Relaxed structures: Hg6SSe2Te3

One point defect at a time was put into Hg6SSe2Te3: S-on-Se antisite (site 2 of 2); Hg-on-Se antisite (site 2 of 2); Hg vacancy (site 6 of 6). The perfect cell has 36 atoms. Its lattice was held, and the atoms relaxed.

A neutral S-on-Se antisite (site 2 of 2) in Hg6SSe2Te3 (P3m1), 36-atom cell, relaxed in r2SCAN (VASP):
{"group": "P31m", "cell": {"a": 7.773, "c": 21.986}, "sites": [["Hg", "1a", 0, 0, 0.1825], ["Hg", "1a", 0, 0, 0.6722], ["Hg", "2b", "1/3", "2/3", 0.1829], ["Hg", "2b", "1/3", "2/3", 0.6673], ["Hg", "3c", 0, 0.3306, 0.4907], ["Hg", "3c", 0, 0.3331, 0.0047], ["Hg", "3c", 0, 0.6669, 0.3303], ["Hg", "3c", 0, 0.6755, 0.8247], ["S", "1a", 0, 0, 0.299], ["S", "1a", 0, 0, 0.7891], ["S", "2b", "1/3", "2/3", 0.2992], ["Se", "2b", "1/3", "2/3", 0.7888], ["Se", "3c", 0, 0.665, 0.4525], ["Te", "3c", 0, 0.3305, 0.62], ["Te", "3c", 0, 0.3337, 0.1328], ["Te", "3c", 0, 0.6672, 0.9546]]}

A neutral S-on-Se antisite (site 2 of 2) in Hg6SSe2Te3 (P3m1), 36-atom cell, relaxed in PBEsol (VASP):
{"group": "P31m", "cell": {"a": 7.705, "c": 21.807}, "sites": [["Hg", "1a", 0, 0, 0.1825], ["Hg", "1a", 0, 0, 0.6724], ["Hg", "2b", "1/3", "2/3", 0.183], ["Hg", "2b", "1/3", "2/3", 0.6675], ["Hg", "3c", 0, 0.3319, 0.4908], ["Hg", "3c", 0, 0.3332, 0.0047], ["Hg", "3c", 0, 0.6669, 0.3298], ["Hg", "3c", 0, 0.676, 0.8249], ["S", "1a", 0, 0, 0.299], ["S", "1a", 0, 0, 0.7891], ["S", "2b", "1/3", "2/3", 0.2992], ["Se", "2b", "1/3", "2/3", 0.789], ["Se", "3c", 0, 0.6657, 0.4524], ["Te", "3c", 0, 0.3305, 0.62], ["Te", "3c", 0, 0.3338, 0.1326], ["Te", "3c", 0, 0.6672, 0.9547]]}

A neutral Hg-on-Se antisite (site 2 of 2) in Hg6SSe2Te3 (P3m1), 36-atom cell, relaxed in r2SCAN (VASP):
{"group": "P31m", "cell": {"a": 7.773, "c": 21.986}, "sites": [["Hg", "1a", 0, 0, 0.1851], ["Hg", "1a", 0, 0, 0.6428], ["Hg", "1a", 0, 0, 0.7803], ["Hg", "2b", "1/3", "2/3", 0.1849], ["Hg", "2b", "1/3", "2/3", 0.6701], ["Hg", "3c", 0, 0.3272, 0.0088], ["Hg", "3c", 0, 0.3364, 0.4843], ["Hg", "3c", 0, 0.6536, 0.83], ["Hg", "3c", 0, 0.6668, 0.3282], ["S", "1a", 0, 0, 0.3016], ["S", "2b", "1/3", "2/3", 0.3016], ["Se", "2b", "1/3", "2/3", 0.7901], ["Se", "3c", 0, 0.6687, 0.4526], ["Te", "3c", 0, 0.3334, 0.1364], ["Te", "3c", 0, 0.3446, 0.6168], ["Te", "3c", 0, 0.6643, 0.9586]]}

A neutral Hg-on-Se antisite (site 2 of 2) in Hg6SSe2Te3 (P3m1), 36-atom cell, relaxed in PBEsol (VASP):
{"group": "P31m", "cell": {"a": 7.705, "c": 21.807}, "sites": [["Hg", "1a", 0, 0, 0.185], ["Hg", "1a", 0, 0, 0.6462], ["Hg", "1a", 0, 0, 0.7814], ["Hg", "2b", "1/3", "2/3", 0.1846], ["Hg", "2b", "1/3", "2/3", 0.6698], ["Hg", "3c", 0, 0.3268, 0.0084], ["Hg", "3c", 0, 0.3341, 0.4852], ["Hg", "3c", 0, 0.6538, 0.8298], ["Hg", "3c", 0, 0.6667, 0.3283], ["S", "1a", 0, 0, 0.3014], ["S", "2b", "1/3", "2/3", 0.3012], ["Se", "2b", "1/3", "2/3", 0.7899], ["Se", "3c", 0, 0.6673, 0.4526], ["Te", "3c", 0, 0.3333, 0.1358], ["Te", "3c", 0, 0.3438, 0.6168], ["Te", "3c", 0, 0.6635, 0.9582]]}

A neutral Hg vacancy (site 6 of 6) in Hg6SSe2Te3 (P3m1), 36-atom cell, relaxed in r2SCAN (VASP):
{"group": "P31m", "cell": {"a": 7.773, "c": 21.986}, "sites": [["Hg", "1a", 0, 0, 0.33], ["Hg", "2b", "1/3", "2/3", 0.3302], ["Hg", "2b", "1/3", "2/3", 0.8158], ["Hg", "3c", 0, 0.3346, 0.1814], ["Hg", "3c", 0, 0.3377, 0.677], ["Hg", "3c", 0, 0.6666, 0.4928], ["Hg", "3c", 0, 0.6811, 0.0001], ["S", "3c", 0, 0.3337, 0.2981], ["Se", "1a", 0, 0, 0.4527], ["Se", "2b", "1/3", "2/3", 0.4529], ["Se", "3c", 0, 0.3231, 0.7949], ["Te", "1a", 0, 0, 0.9428], ["Te", "2b", "1/3", "2/3", 0.9549], ["Te", "3c", 0, 0.668, 0.1304], ["Te", "3c", 0, 0.6689, 0.6221]]}

A neutral Hg vacancy (site 6 of 6) in Hg6SSe2Te3 (P3m1), 36-atom cell, relaxed in PBEsol (VASP):
{"group": "P31m", "cell": {"a": 7.705, "c": 21.807}, "sites": [["Hg", "1a", 0, 0, 0.3297], ["Hg", "2b", "1/3", "2/3", 0.33], ["Hg", "2b", "1/3", "2/3", 0.8177], ["Hg", "3c", 0, 0.3352, 0.1808], ["Hg", "3c", 0, 0.3376, 0.6775], ["Hg", "3c", 0, 0.6667, 0.4933], ["Hg", "3c", 0, 0.6826, 0.9994], ["S", "3c", 0, 0.3338, 0.2976], ["Se", "1a", 0, 0, 0.4528], ["Se", "2b", "1/3", "2/3", 0.4531], ["Se", "3c", 0, 0.3212, 0.7959], ["Te", "1a", 0, 0, 0.9399], ["Te", "2b", "1/3", "2/3", 0.9546], ["Te", "3c", 0, 0.6686, 0.1293], ["Te", "3c", 0, 0.669, 0.6227]]}
